Relaxed structures: CdHg4Zn3S8

In CdHg4Zn3S8, every S atom was replaced by Se or Te. Each began in the structure of CdHg4Zn3S8, and the atoms and the lattice relaxed within its symmetry.

CdHg4Zn3S8 (P3m1), relaxed in PBEsol (our DFT code):
{"group": "P3m1", "cell": {"a": 3.992, "c": 26.528}, "sites": [["Cd", "1a", 0, 0, 0.1257], ["Hg", "1a", 0, 0, 0.391], ["Hg", "1a", 0, 0, 0.8629], ["Hg", "1c", "2/3", "1/3", 0.2583], ["Hg", "1c", "2/3", "1/3", 0.9954], ["S", "1a", 0, 0, 0.2201], ["S", "1a", 0, 0, 0.4859], ["S", "1a", 0, 0, 0.7125], ["S", "1a", 0, 0, 0.9573], ["S", "1c", "2/3", "1/3", 0.0899], ["S", "1c", "2/3", "1/3", 0.3526], ["S", "1c", "2/3", "1/3", 0.5991], ["S", "1c", "2/3", "1/3", 0.8251], ["Zn", "1a", 0, 0, 0.6249], ["Zn", "1c", "2/3", "1/3", 0.5114], ["Zn", "1c", "2/3", "1/3", 0.7378]]}

CdHg4Zn3S8 (P3m1), relaxed in r2SCAN+D4 (our DFT code):
{"group": "P3m1", "cell": {"a": 4.0, "c": 26.726}, "sites": [["Cd", "1a", 0, 0, 0.1258], ["Hg", "1a", 0, 0, 0.3919], ["Hg", "1a", 0, 0, 0.8628], ["Hg", "1c", "2/3", "1/3", 0.2589], ["Hg", "1c", "2/3", "1/3", 0.9955], ["S", "1a", 0, 0, 0.2199], ["S", "1a", 0, 0, 0.4864], ["S", "1a", 0, 0, 0.712], ["S", "1a", 0, 0, 0.9567], ["S", "1c", "2/3", "1/3", 0.0896], ["S", "1c", "2/3", "1/3", 0.3528], ["S", "1c", "2/3", "1/3", 0.599], ["S", "1c", "2/3", "1/3", 0.8242], ["Zn", "1a", 0, 0, 0.6251], ["Zn", "1c", "2/3", "1/3", 0.5119], ["Zn", "1c", "2/3", "1/3", 0.7375]]}

CdHg4Zn3S8 (P3m1), relaxed in OFR2 (VASP):
{"group": "P3m1", "cell": {"a": 3.998, "c": 26.721}, "sites": [["Cd", "1a", 0, 0, 0.1259], ["Hg", "1a", 0, 0, 0.3922], ["Hg", "1a", 0, 0, 0.8625], ["Hg", "1c", "2/3", "1/3", 0.259], ["Hg", "1c", "2/3", "1/3", 0.9955], ["S", "1a", 0, 0, 0.2199], ["S", "1a", 0, 0, 0.4869], ["S", "1a", 0, 0, 0.7119], ["S", "1a", 0, 0, 0.9565], ["S", "1c", "2/3", "1/3", 0.0897], ["S", "1c", "2/3", "1/3", 0.353], ["S", "1c", "2/3", "1/3", 0.5991], ["S", "1c", "2/3", "1/3", 0.8237], ["Zn", "1a", 0, 0, 0.625], ["Zn", "1c", "2/3", "1/3", 0.5121], ["Zn", "1c", "2/3", "1/3", 0.7371]]}

CdHg4Zn3S8 (P3m1), relaxed in LDA (CP2K):
{"group": "P3m1", "cell": {"a": 3.952, "c": 26.406}, "sites": [["Cd", "1a", 0, 0, 0.1261], ["Hg", "1a", 0, 0, 0.3918], ["Hg", "1a", 0, 0, 0.8626], ["Hg", "1c", "2/3", "1/3", 0.259], ["Hg", "1c", "2/3", "1/3", 0.9952], ["S", "1a", 0, 0, 0.2204], ["S", "1a", 0, 0, 0.4864], ["S", "1a", 0, 0, 0.7122], ["S", "1a", 0, 0, 0.9566], ["S", "1c", "2/3", "1/3", 0.0892], ["S", "1c", "2/3", "1/3", 0.353], ["S", "1c", "2/3", "1/3", 0.5991], ["S", "1c", "2/3", "1/3", 0.8243], ["Zn", "1a", 0, 0, 0.6249], ["Zn", "1c", "2/3", "1/3", 0.5117], ["Zn", "1c", "2/3", "1/3", 0.7374]]}

CdHg4Zn3Te8 (P3m1), relaxed in PBEsol (our DFT code):
{"group": "P3m1", "cell": {"a": 4.47, "c": 29.563}, "sites": [["Cd", "1a", 0, 0, 0.1256], ["Hg", "1a", 0, 0, 0.3867], ["Hg", "1a", 0, 0, 0.8658], ["Hg", "1c", "2/3", "1/3", 0.2562], ["Hg", "1c", "2/3", "1/3", 0.9959], ["Te", "1a", 0, 0, 0.2204], ["Te", "1a", 0, 0, 0.4816], ["Te", "1a", 0, 0, 0.7143], ["Te", "1a", 0, 0, 0.9603], ["Te", "1c", "2/3", "1/3", 0.0906], ["Te", "1c", "2/3", "1/3", 0.3508], ["Te", "1c", "2/3", "1/3", 0.5977], ["Te", "1c", "2/3", "1/3", 0.8301], ["Zn", "1a", 0, 0, 0.6248], ["Zn", "1c", "2/3", "1/3", 0.5082], ["Zn", "1c", "2/3", "1/3", 0.7409]]}

CdHg4Zn3Te8 (P3m1), relaxed in r2SCAN+D4 (our DFT code):
{"group": "P3m1", "cell": {"a": 4.487, "c": 29.741}, "sites": [["Cd", "1a", 0, 0, 0.1257], ["Hg", "1a", 0, 0, 0.387], ["Hg", "1a", 0, 0, 0.8658], ["Hg", "1c", "2/3", "1/3", 0.2565], ["Hg", "1c", "2/3", "1/3", 0.996], ["Te", "1a", 0, 0, 0.2203], ["Te", "1a", 0, 0, 0.4817], ["Te", "1a", 0, 0, 0.7141], ["Te", "1a", 0, 0, 0.9601], ["Te", "1c", "2/3", "1/3", 0.0905], ["Te", "1c", "2/3", "1/3", 0.3508], ["Te", "1c", "2/3", "1/3", 0.5977], ["Te", "1c", "2/3", "1/3", 0.8297], ["Zn", "1a", 0, 0, 0.6249], ["Zn", "1c", "2/3", "1/3", 0.5084], ["Zn", "1c", "2/3", "1/3", 0.7409]]}

CdHg4Zn3Te8 (P3m1), relaxed in OFR2 (VASP):
{"group": "P3m1", "cell": {"a": 4.47, "c": 29.628}, "sites": [["Cd", "1a", 0, 0, 0.1257], ["Hg", "1a", 0, 0, 0.3872], ["Hg", "1a", 0, 0, 0.8656], ["Hg", "1c", "2/3", "1/3", 0.2565], ["Hg", "1c", "2/3", "1/3", 0.9959], ["Te", "1a", 0, 0, 0.2203], ["Te", "1a", 0, 0, 0.482], ["Te", "1a", 0, 0, 0.7141], ["Te", "1a", 0, 0, 0.96], ["Te", "1c", "2/3", "1/3", 0.0905], ["Te", "1c", "2/3", "1/3", 0.3509], ["Te", "1c", "2/3", "1/3", 0.5978], ["Te", "1c", "2/3", "1/3", 0.8295], ["Zn", "1a", 0, 0, 0.625], ["Zn", "1c", "2/3", "1/3", 0.5085], ["Zn", "1c", "2/3", "1/3", 0.7408]]}

CdHg4Zn3Te8 (P3m1), relaxed in LDA (CP2K):
{"group": "P3m1", "cell": {"a": 4.441, "c": 29.411}, "sites": [["Cd", "1a", 0, 0, 0.1258], ["Hg", "1a", 0, 0, 0.3871], ["Hg", "1a", 0, 0, 0.8656], ["Hg", "1c", "2/3", "1/3", 0.2564], ["Hg", "1c", "2/3", "1/3", 0.996], ["Te", "1a", 0, 0, 0.2205], ["Te", "1a", 0, 0, 0.4819], ["Te", "1a", 0, 0, 0.7141], ["Te", "1a", 0, 0, 0.9601], ["Te", "1c", "2/3", "1/3", 0.0906], ["Te", "1c", "2/3", "1/3", 0.3509], ["Te", "1c", "2/3", "1/3", 0.5977], ["Te", "1c", "2/3", "1/3", 0.8296], ["Zn", "1a", 0, 0, 0.6247], ["Zn", "1c", "2/3", "1/3", 0.5084], ["Zn", "1c", "2/3", "1/3", 0.7405]]}

CdHg4Zn3Se8 (P3m1), held on the lattice of CdHg4Zn3S8, relaxed in r2SCAN (our DFT code):
{"group": "P3m1", "cell": {"a": 4.019, "c": 26.794}, "sites": [["Cd", "1a", 0, 0, 0.1263], ["Hg", "1a", 0, 0, 0.3926], ["Hg", "1a", 0, 0, 0.8631], ["Hg", "1c", "2/3", "1/3", 0.2593], ["Hg", "1c", "2/3", "1/3", 0.996], ["Se", "1a", 0, 0, 0.22], ["Se", "1a", 0, 0, 0.4869], ["Se", "1a", 0, 0, 0.7122], ["Se", "1a", 0, 0, 0.9568], ["Se", "1c", "2/3", "1/3", 0.0898], ["Se", "1c", "2/3", "1/3", 0.353], ["Se", "1c", "2/3", "1/3", 0.5991], ["Se", "1c", "2/3", "1/3", 0.8239], ["Zn", "1a", 0, 0, 0.6241], ["Zn", "1c", "2/3", "1/3", 0.5108], ["Zn", "1c", "2/3", "1/3", 0.7362]]}

CdHg4Zn3Se8 (P3m1), held on the lattice of CdHg4Zn3S8, relaxed in PBEsol (our DFT code):
{"group": "P3m1", "cell": {"a": 3.992, "c": 26.528}, "sites": [["Cd", "1a", 0, 0, 0.1264], ["Hg", "1a", 0, 0, 0.3926], ["Hg", "1a", 0, 0, 0.8629], ["Hg", "1c", "2/3", "1/3", 0.2593], ["Hg", "1c", "2/3", "1/3", 0.9959], ["Se", "1a", 0, 0, 0.2202], ["Se", "1a", 0, 0, 0.4872], ["Se", "1a", 0, 0, 0.7124], ["Se", "1a", 0, 0, 0.9568], ["Se", "1c", "2/3", "1/3", 0.0899], ["Se", "1c", "2/3", "1/3", 0.3533], ["Se", "1c", "2/3", "1/3", 0.5993], ["Se", "1c", "2/3", "1/3", 0.8239], ["Zn", "1a", 0, 0, 0.6237], ["Zn", "1c", "2/3", "1/3", 0.5105], ["Zn", "1c", "2/3", "1/3", 0.7356]]}
